Relaxed structures: Mg2NiBr6

In Mg2NiBr6, one Br atom in 18 (next to 2 Mg and 1 Ni) was replaced by S, Cl or Te. All runs used one cell of 27 atoms, in which the atoms and the lattice relaxed.

Mg2NiBr6 (C2/m), spin-polarized, relaxed in r2SCAN+rVV10:
{"group": "C2/m", "cell": {"a": 14.048, "b": 3.76, "c": 9.018, "beta": 106.08}, "sites": [["Br", "4i", 0.0283, 0, 0.2928], ["Br", "4i", 0.1286, 0.5, 0.026], ["Br", "4i", 0.1965, 0.5, 0.6364], ["Mg", "4i", 0.1657, 0.5, 0.3306], ["Ni", "2a", 0, 0, 0]]}

S substituting for Br (next to 2 Mg and 1 Ni) in Mg2NiBr6 (C2/m), 1 in 18, spin-polarized, relaxed in r2SCAN+rVV10:
27
Lattice="-6.9776 -5.63 -0.5097 -6.9776 5.63 -0.5097 3.1542 0 -8.4695" pbc="T T T"
Ni -3.834 1.875 -8.97
Ni -3.798 -1.877 -8.946
Br -2.105 -3.734 -8.637
Br -2.105 -0.02 -8.637
Br -2.105 3.753 -8.622
Ni 3.144 0.001 -8.46
Br -11.327 0 -6.99
S -4.131 -1.877 -6.713
Br -4.35 1.876 -6.48
Br -7.716 0.008 -6.076
Mg -2.581 -3.697 -6.006
Mg -2.581 -0.056 -6.006
Mg -2.554 3.753 -6.006
Br -0.739 1.869 -5.567
Br -0.667 -1.877 -5.54
Br -10.093 -1.877 -3.898
Br -10.103 1.896 -3.904
Mg -8.283 0.012 -3.477
Mg -8.249 3.753 -3.478
Br -3.125 -0.02 -3.395
Br -6.478 -1.877 -2.959
Br -6.459 1.868 -2.996
Mg -1.305 1.865 -2.967
Br 0.519 0.008 -2.487
Br -8.7 -3.748 -0.853
Br -8.7 -0.005 -0.853
Br -8.704 3.753 -0.862

S substituting for Br (next to 2 Mg and 1 Ni) in Mg2NiBr6 (C2/m), 1 in 18, spin-polarized, relaxed in rVV10:
27
Lattice="-6.9304 -5.7024 -0.5383 -6.9304 5.7024 -0.5383 3.1025 0 -8.5281" pbc="T T T"
Ni -10.758 0.001 -9.595
Ni -3.828 1.899 -9.057
Ni -3.773 -1.901 -9.012
Br -2.073 -3.788 -8.728
Br -2.073 -0.014 -8.728
Br -2.08 3.802 -8.706
Br -11.293 -0.005 -7.078
S -4.188 -1.901 -6.791
Mg -9.471 -1.901 -6.599
Br -4.362 1.906 -6.539
Br -7.659 0.017 -6.156
Mg -2.62 -3.709 -6.08
Mg -2.62 -0.093 -6.08
Br -0.655 -1.901 -5.593
Br -0.728 1.884 -5.617
Br -10.064 -1.901 -3.952
Br -10.083 1.924 -3.965
Mg -8.243 0.017 -3.542
Mg -8.206 3.802 -3.543
Br -3.152 -0.023 -3.427
Br -6.4 1.892 -3.056
Br -6.421 -1.901 -2.987
Mg -1.312 1.883 -3.004
Br 0.53 0.009 -2.518
Br -8.658 -3.79 -0.872
Br -8.658 -0.012 -0.872
Br -8.67 3.802 -0.897

Cl substituting for Br (next to 2 Mg and 1 Ni) in Mg2NiBr6 (C2/m), 1 in 18, spin-polarized, relaxed in r2SCAN+rVV10:
27
Lattice="-6.9945 -5.6252 -0.5063 -6.9945 5.6252 -0.5063 3.1688 0 -8.4613" pbc="T T T"
Ni -3.799 -1.875 -8.956
Ni -3.831 1.873 -8.963
Br -2.091 -3.758 -8.619
Br -2.091 0.008 -8.619
Br -2.117 3.75 -8.604
Ni 3.164 0.002 -8.456
Br -11.361 0.018 -6.97
Cl -4.189 -1.875 -6.541
Br -4.366 1.857 -6.463
Br -7.734 0.002 -6.077
Mg -2.572 -3.72 -6.017
Mg -2.572 -0.03 -6.017
Mg -2.563 3.75 -5.994
Br -0.722 -1.875 -5.571
Br -0.74 1.873 -5.571
Br -10.11 -1.875 -3.888
Br -10.11 1.884 -3.91
Mg -8.281 0.001 -3.468
Mg -8.278 3.75 -3.469
Br -3.116 -0.009 -3.404
Br -6.471 -1.875 -3.003
Br -6.475 1.875 -3.002
Mg -1.287 1.874 -2.962
Br 0.519 0 -2.496
Br -8.725 3.75 -0.856
Br -8.707 -3.736 -0.841
Br -8.707 -0.014 -0.841

Cl substituting for Br (next to 2 Mg and 1 Ni) in Mg2NiBr6 (C2/m), 1 in 18, spin-polarized, relaxed in rVV10:
27
Lattice="-6.9508 -5.6995 -0.5592 -6.9508 5.6995 -0.5592 3.0888 0 -8.5138" pbc="T T T"
Ni -3.836 -1.9 -9.064
Ni -3.867 1.898 -9.068
Br -2.107 -3.807 -8.716
Br -2.107 0.008 -8.716
Br -2.131 3.8 -8.704
Ni 3.083 0.002 -8.509
Br -11.357 0.018 -7.092
Cl -4.229 -1.9 -6.606
Br -4.407 1.882 -6.533
Br -7.693 0.002 -6.196
Mg -2.603 -3.765 -6.086
Mg -2.603 -0.035 -6.086
Mg -2.582 3.8 -6.065
Br -0.73 -1.9 -5.636
Br -0.742 1.898 -5.637
Br -10.095 -1.9 -3.982
Br -10.098 1.908 -4.002
Mg -8.249 0.001 -3.559
Br -3.147 -0.008 -3.443
Br -6.421 -1.9 -3.09
Br -6.426 1.9 -3.09
Mg -1.297 -1.9 -2.997
Mg -1.298 1.899 -3
Br 0.525 0 -2.531
Br -8.684 -3.784 -0.902
Br -8.684 -0.016 -0.902
Br -8.702 3.8 -0.916

Te substituting for Br (next to 2 Mg and 1 Ni) in Mg2NiBr6 (C2/m), 1 in 18, spin-polarized, relaxed in r2SCAN+rVV10:
27
Lattice="-7.1361 -5.6684 -0.626 -7.1361 5.6684 -0.626 3.11 0 -8.354" pbc="T T T"
Ni -11.152 -0.001 -9.602
Ni -4.016 1.891 -8.976
Br -2.277 3.779 -8.652
Br -2.355 -3.726 -8.618
Br -2.355 -0.052 -8.618
Br -11.639 -0.048 -7.102
Te -4.699 -1.889 -6.468
Br -4.503 1.938 -6.476
Br -8.008 0.024 -6.246
Mg -2.708 -3.777 -5.95
Mg -2.708 -0.002 -5.95
Mg -2.689 3.779 -6.028
Br -0.812 -1.889 -5.562
Br -0.872 1.865 -5.62
Br -10.273 -1.889 -4.015
Br -10.285 1.885 -3.942
Mg -8.446 -3.786 -3.622
Mg -8.446 0.007 -3.622
Mg -8.43 3.779 -3.596
Br -3.149 0.005 -3.316
Br -6.621 -1.889 -3.196
Br -6.623 1.878 -3.135
Br 0.513 0.011 -2.509
Br -8.856 -3.773 -1.005
Br -8.856 -0.006 -1.005
Br -8.836 3.779 -0.977
Ni -7.172 -1.889 -0.675

Te substituting for Br (next to 2 Mg and 1 Ni) in Mg2NiBr6 (C2/m), 1 in 18, spin-polarized, relaxed in rVV10:
27
Lattice="-7.1191 -5.7419 -0.6814 -7.1191 5.7419 -0.6814 3.0401 0 -8.3808" pbc="T T T"
Ni -11.182 0 -9.74
Ni -4.063 1.914 -9.059
Br -2.375 -3.777 -8.7
Br -2.375 -0.051 -8.7
Br -2.307 3.828 -8.728
Br -11.691 -0.05 -7.208
Te -4.774 -1.914 -6.534
Br -4.572 1.964 -6.527
Br -8.026 0.035 -6.365
Mg -2.739 3.828 -6.076
Mg -2.765 -3.815 -6.005
Mg -2.765 -0.013 -6.005
Br -0.907 1.879 -5.683
Br -0.831 -1.914 -5.616
Br -10.292 -1.914 -4.09
Br -10.306 1.908 -4.013
Mg -8.437 -3.834 -3.712
Mg -8.437 0.006 -3.712
Mg -8.425 3.828 -3.684
Br -6.589 -1.914 -3.304
Br -3.187 0.006 -3.331
Br -6.597 1.902 -3.225
Br 0.522 0.012 -2.544
Br -8.844 -3.811 -1.054
Br -8.844 -0.017 -1.054
Br -8.836 3.828 -1.039
Ni -7.13 -1.914 -0.702
